Relaxed structures: K2CaC2O6

In K2CaC2O6, every Ca atom was replaced by Mg or Sr. Each began in the structure of K2CaC2O6, and the atoms and the lattice relaxed within its symmetry.

K2CaC2O6 (R-3m), relaxed in r2SCAN (VASP):
{"group": "R-3m", "cell": {"a": 5.396, "c": 17.967}, "sites": [["C", "6c", 0, 0, 0.4128], ["Ca", "3a", 0, 0, 0], ["K", "6c", 0, 0, 0.2087], ["O", "18h", 0.0566, 0.5283, 0.2534]]}

K2SrC2O6 (R-3m), held on the lattice of K2CaC2O6, relaxed in r2SCAN (VASP):
{"group": "R-3m", "cell": {"a": 5.396, "c": 17.972}, "sites": [["C", "6c", 0, 0, 0.4201], ["K", "6c", 0, 0, 0.2059], ["O", "18h", 0.0577, 0.5289, 0.2464], ["Sr", "3a", 0, 0, 0]]}
